Relaxed structures: LaRh6Si4

In LaRh6Si4, one Si atom in 12 (8-fold site) was replaced by Ga or As. All runs used one cell of 33 atoms, in which the atoms and the lattice relaxed.

LaRh6Si4 (P-6m2), relaxed in r2SCAN:
{"group": "P-6m2", "cell": {"a": 7.007, "c": 3.817}, "sites": [["La", "1a", 0, 0, 0], ["Rh", "3j", 0.5324, 0.0649, 0], ["Rh", "3k", 0.2007, 0.4015, 0.5], ["Si", "1c", "1/3", "2/3", 0], ["Si", "3k", 0.4082, 0.2041, 0.5]]}

LaRh6Si4 (P-6m2), relaxed in PBEsol:
{"group": "P-6m2", "cell": {"a": 6.982, "c": 3.79}, "sites": [["La", "1a", 0, 0, 0], ["Rh", "3j", 0.5327, 0.0653, 0], ["Rh", "3k", 0.2007, 0.4014, 0.5], ["Si", "1c", "1/3", "2/3", 0], ["Si", "3k", 0.4058, 0.2029, 0.5]]}

LaRh6Si4 (P-6m2), relaxed in HSE06:
{"group": "P-6m2", "cell": {"a": 6.988, "c": 3.787}, "sites": [["La", "1a", 0, 0, 0], ["Rh", "3j", 0.5325, 0.0651, 0], ["Rh", "3k", 0.2007, 0.4013, 0.5], ["Si", "1c", "1/3", "2/3", 0], ["Si", "3k", 0.407, 0.2035, 0.5]]}

Ga substituting for Si (8-fold site) in LaRh6Si4 (P-6m2), 1 in 12, relaxed in r2SCAN:
33
Lattice="7.0165 0.0154 3.8189 -3.4949 6.0842 3.8189 -3.5213 -6.0991 3.8184" pbc="T T T"
La -3.52 -6.094 3.816
Rh -1.411 -3.235 3.828
Si -3.513 -2.039 3.823
Si 3.502 -2.022 3.819
La 0.001 -0.001 3.819
Rh -3.501 0.388 3.821
Rh -2.086 2.838 3.817
Rh 2.096 2.84 3.809
Rh 3.475 0.387 3.861
Si -1.364 -4.855 5.725
Ga 1.353 -4.847 5.728
Rh -3.514 -3.652 5.725
Rh 3.55 -3.603 5.731
Si 0.001 -2.49 5.731
Rh -4.913 -1.229 5.728
Rh -2.115 -1.229 5.731
Rh 2.103 -1.225 5.745
Rh 4.913 -1.203 5.728
Si -4.861 1.239 5.724
Si -2.149 1.24 5.733
Si 2.151 1.243 5.735
Si 4.868 1.257 5.724
Rh 0.004 2.431 5.728
Si -3.496 3.6 5.722
Si 3.513 3.606 5.732
Rh 1.401 4.812 5.725
Rh -1.382 4.876 5.712
Si -3.512 -2.037 7.633
La -0.004 -0.003 7.64
Rh -3.539 0.382 7.594
Rh 2.111 2.848 7.638
Rh -2.092 2.881 7.595
Rh 1.395 -3.209 7.681

Ga substituting for Si (8-fold site) in LaRh6Si4 (P-6m2), 1 in 12, relaxed in PBEsol:
33
Lattice="6.9893 0.0149 3.793 -3.4817 6.0603 3.793 -3.5073 -6.0749 3.7925" pbc="T T T"
La -3.505 -6.069 3.79
Rh -1.404 -3.224 3.801
Si -3.498 -2.03 3.797
Si 3.488 -2.014 3.793
La 0.002 -0.001 3.793
Rh -3.487 0.388 3.795
Rh 3.462 0.388 3.833
Rh -2.08 2.826 3.791
Rh 2.09 2.828 3.785
Si -1.368 -4.842 5.686
Ga 1.358 -4.834 5.689
Rh -3.499 -3.639 5.686
Rh 3.533 -3.59 5.692
Si 0.002 -2.469 5.692
Rh -4.894 -1.224 5.689
Rh -2.105 -1.224 5.692
Rh 2.095 -1.218 5.705
Rh 4.894 -1.198 5.689
Si -4.855 1.227 5.685
Si -2.128 1.228 5.694
Si 2.13 1.232 5.697
Si 4.862 1.245 5.684
Rh 0.003 2.422 5.69
Si -3.483 3.601 5.682
Si 3.5 3.606 5.694
Rh 1.394 4.795 5.687
Rh -1.379 4.856 5.674
Rh -3.525 0.382 7.544
Rh -2.087 2.868 7.546
Rh 1.389 -3.198 7.627
Si -3.499 -2.03 7.582
La -0.003 -0.005 7.589
Rh 2.104 2.835 7.586

Ga substituting for Si (8-fold site) in LaRh6Si4 (P-6m2), 1 in 12, relaxed in HSE06:
33
Lattice="6.9971 0.0159 3.7909 -3.4848 6.0676 3.7909 -3.5121 -6.0831 3.7904" pbc="T T T"
La -3.508 -6.08 3.79
Rh -1.407 -3.227 3.802
Si -3.504 -2.034 3.795
Si 3.492 -2.016 3.791
La 0.002 -0.001 3.791
Rh -3.49 0.387 3.793
Rh 3.464 0.386 3.837
Rh -2.08 2.83 3.788
Rh 2.091 2.832 3.779
Si -1.366 -4.844 5.683
Ga 1.35 -4.835 5.686
Rh -3.505 -3.644 5.683
Rh 3.541 -3.595 5.689
Si 0 -2.478 5.689
Rh -4.902 -1.225 5.686
Rh -2.108 -1.225 5.689
Rh 2.095 -1.222 5.704
Rh 4.901 -1.199 5.687
Si -4.854 1.232 5.682
Si -2.138 1.235 5.691
Si 2.141 1.237 5.693
Si 4.859 1.25 5.681
Rh 0.004 2.423 5.686
Si -3.486 3.596 5.68
Si 3.503 3.604 5.691
Rh 1.399 4.799 5.683
Rh -1.379 4.864 5.669
Rh -3.53 0.381 7.534
Rh -2.087 2.875 7.536
Rh 1.39 -3.201 7.629
Si -3.502 -2.031 7.577
La -0.001 -0.005 7.582
Rh 2.107 2.839 7.582

As substituting for Si (8-fold site) in LaRh6Si4 (P-6m2), 1 in 12, relaxed in r2SCAN:
33
Lattice="7.0239 0.001 3.8218 -3.511 6.0834 3.8218 -3.5128 -6.0844 3.8218" pbc="T T T"
Rh -1.412 -3.236 3.836
Rh 1.405 -3.221 3.805
Si -3.509 -2.016 3.825
La -0.007 0.004 3.822
Rh -3.512 0.397 3.823
Rh 3.493 0.393 3.838
Rh -2.1 2.843 3.821
Si -0.008 4.047 3.818
La -3.499 6.065 3.835
As 1.435 -4.885 5.733
Si -1.4 -4.84 5.734
Rh -3.521 -3.637 5.729
Rh 3.547 -3.616 5.737
Si -0.022 -2.452 5.731
Rh -4.912 -1.221 5.733
Rh -2.124 -1.216 5.737
Rh 2.113 -1.217 5.729
Rh 4.909 -1.223 5.733
Si -4.869 1.24 5.735
Si -2.145 1.24 5.729
Si 2.15 1.243 5.73
Si 4.878 1.239 5.737
Rh 0.003 2.444 5.732
Si -3.512 3.6 5.736
Si 3.515 3.598 5.731
Rh 1.394 4.82 5.728
Rh -1.401 4.862 5.736
Rh -1.417 -3.243 7.63
La 0.022 -0.002 7.63
Rh -3.541 0.386 7.628
Rh 2.103 2.842 7.644
Si 0.003 4.055 7.644
Rh 1.406 -3.21 7.659

As substituting for Si (8-fold site) in LaRh6Si4 (P-6m2), 1 in 12, relaxed in PBEsol:
33
Lattice="6.9967 0.0003 3.7947 -3.4981 6.0594 3.7947 -3.4985 -6.0597 3.7947" pbc="T T T"
Rh -1.404 -3.225 3.806
Rh 1.4 -3.212 3.781
Si -3.494 -2.009 3.798
La -0.006 0.004 3.795
Rh -3.499 0.398 3.796
Rh 3.482 0.394 3.809
Rh -2.094 2.831 3.794
Si -0.007 4.03 3.791
La -3.487 6.044 3.806
As 1.43 -4.865 5.692
Si -1.401 -4.829 5.693
Rh -3.506 -3.623 5.689
Rh 3.53 -3.604 5.697
Si -0.017 -2.432 5.691
Rh -4.893 -1.215 5.692
Rh -2.113 -1.212 5.696
Rh 2.104 -1.212 5.689
Rh 4.891 -1.218 5.693
Si -4.864 1.229 5.693
Si -2.124 1.227 5.688
Si 2.129 1.231 5.69
Si 4.872 1.226 5.696
Rh 0.002 2.433 5.691
Si -3.5 3.601 5.694
Si 3.5 3.598 5.691
Rh -1.396 4.843 5.695
Rh 1.388 4.805 5.688
Rh -1.407 -3.231 7.578
Rh 1.401 -3.202 7.603
La 0.019 -0.002 7.578
Rh -3.523 0.388 7.576
Rh 2.096 2.83 7.589
Si 0.002 4.039 7.589

As substituting for Si (8-fold site) in LaRh6Si4 (P-6m2), 1 in 12, relaxed in HSE06:
33
Lattice="7.0033 0.0013 3.7914 -3.5006 6.0656 3.7914 -3.5028 -6.0671 3.7916" pbc="T T T"
Rh -1.407 -3.229 3.804
Rh 1.402 -3.214 3.778
Si -3.497 -2.01 3.796
La -0.006 0.003 3.791
Rh -3.503 0.397 3.793
Rh 3.484 0.393 3.805
Rh -2.095 2.835 3.79
Si -0.008 4.033 3.787
La -3.49 6.049 3.803
As 1.423 -4.866 5.687
Si -1.398 -4.829 5.688
Rh -3.509 -3.629 5.684
Rh 3.53 -3.609 5.691
Si -0.02 -2.442 5.686
Rh -4.898 -1.217 5.687
Rh -2.115 -1.214 5.691
Rh 2.105 -1.211 5.683
Rh 4.895 -1.221 5.688
Si -4.863 1.232 5.689
Si -2.13 1.232 5.681
Si 2.138 1.236 5.685
Si 4.871 1.23 5.693
Rh 0.004 2.437 5.686
Si -3.502 3.596 5.69
Si 3.505 3.596 5.685
Rh -1.399 4.848 5.691
Rh 1.389 4.813 5.683
Rh -1.41 -3.234 7.57
Rh 1.404 -3.203 7.596
La 0.019 -0.001 7.571
Rh -3.528 0.384 7.569
Rh 2.097 2.834 7.583
Si 0.004 4.042 7.583
